Relaxed structures: Ca8CuNi3

In Ca8CuNi3, every Cu atom was replaced by Co, Pt or Pb. Each began in the structure of Ca8CuNi3, and the atoms and the lattice relaxed within its symmetry.

Ca8CoNi3 (Pm), spin-polarized, relaxed in PBEsol (VASP):
{"group": "Pm", "cell": {"a": 5.868, "b": 3.94, "c": 14.445, "beta": 90.4}, "sites": [["Ca", "1a", 0.1322, 0, 0.4137], ["Ca", "1a", 0.3721, 0, 0.659], ["Ca", "1a", 0.6341, 0, 0.0872], ["Ca", "1a", 0.8738, 0, 0.838], ["Ca", "1b", 0.1235, 0.5, 0.1629], ["Ca", "1b", 0.3673, 0.5, 0.9117], ["Ca", "1b", 0.6251, 0.5, 0.3402], ["Ca", "1b", 0.8652, 0.5, 0.5861], ["Co", "1b", 0.9211, 0.5, 0.9892], ["Ni", "1a", 0.0871, 0, 0.0125], ["Ni", "1a", 0.6017, 0, 0.4853], ["Ni", "1b", 0.3967, 0.5, 0.5141]]}

Ca8Ni3Pt (Pm), relaxed in PBEsol (VASP):
{"group": "Pm", "cell": {"a": 5.866, "b": 4.016, "c": 14.315, "beta": 90.03}, "sites": [["Ca", "1a", 0.1291, 0, 0.8398], ["Ca", "1a", 0.3716, 0, 0.0847], ["Ca", "1a", 0.6301, 0, 0.6591], ["Ca", "1a", 0.8642, 0, 0.4141], ["Ca", "1b", 0.1368, 0.5, 0.5873], ["Ca", "1b", 0.3706, 0.5, 0.3412], ["Ca", "1b", 0.6295, 0.5, 0.9121], ["Ca", "1b", 0.8718, 0.5, 0.1615], ["Ni", "1a", 0.3987, 0, 0.4862], ["Ni", "1b", 0.1215, 0.5, 0.982], ["Ni", "1b", 0.6005, 0.5, 0.5142], ["Pt", "1a", 0.8755, 0, 0.018]]}

Ca8Ni3Pb (Pm), relaxed in PBEsol (VASP):
{"group": "Pm", "cell": {"a": 6.15, "b": 3.88, "c": 14.99, "beta": 91.53}, "sites": [["Ca", "1a", 0.142, 0, 0.4124], ["Ca", "1a", 0.373, 0, 0.6518], ["Ca", "1a", 0.6024, 0, 0.1088], ["Ca", "1a", 0.8802, 0, 0.8117], ["Ca", "1b", 0.122, 0.5, 0.1711], ["Ca", "1b", 0.3691, 0.5, 0.9162], ["Ca", "1b", 0.6283, 0.5, 0.3459], ["Ca", "1b", 0.8614, 0.5, 0.5772], ["Ni", "1a", 0.1539, 0, 0.0288], ["Ni", "1a", 0.5952, 0, 0.4847], ["Ni", "1b", 0.3955, 0.5, 0.5109], ["Pb", "1b", 0.8769, 0.5, 0.9805]]}

Ca8Ni3Pb (Pm), held on the lattice of Ca8CuNi3, relaxed in r2SCAN (VASP):
{"group": "Pm", "cell": {"a": 6.019, "b": 4.034, "c": 14.514, "beta": 90.01}, "sites": [["Ca", "1a", 0.123, 0, 0.8291], ["Ca", "1a", 0.368, 0, 0.089], ["Ca", "1a", 0.6353, 0, 0.656], ["Ca", "1a", 0.8667, 0, 0.4196], ["Ca", "1b", 0.1449, 0.5, 0.5902], ["Ca", "1b", 0.3736, 0.5, 0.3442], ["Ca", "1b", 0.603, 0.5, 0.8914], ["Ca", "1b", 0.8789, 0.5, 0.1839], ["Ni", "1a", 0.4006, 0, 0.4891], ["Ni", "1b", 0.139, 0.5, 0.9759], ["Ni", "1b", 0.5968, 0.5, 0.5135], ["Pb", "1a", 0.8704, 0, 0.0179]]}

Ca8Ni3Pb (Pm), held on the lattice of Ca8CuNi3, relaxed in PBEsol (VASP):
{"group": "Pm", "cell": {"a": 5.892, "b": 4.0, "c": 14.265, "beta": 90.09}, "sites": [["Ca", "1a", 0.1425, 0, 0.4105], ["Ca", "1a", 0.3747, 0, 0.6551], ["Ca", "1a", 0.6015, 0, 0.1104], ["Ca", "1a", 0.8788, 0, 0.8141], ["Ca", "1b", 0.1228, 0.5, 0.1724], ["Ca", "1b", 0.3673, 0.5, 0.909], ["Ca", "1b", 0.6345, 0.5, 0.344], ["Ca", "1b", 0.8695, 0.5, 0.5803], ["Ni", "1a", 0.1407, 0, 0.0253], ["Ni", "1a", 0.6052, 0, 0.4852], ["Ni", "1b", 0.3951, 0.5, 0.5118], ["Pb", "1b", 0.8676, 0.5, 0.9818]]}
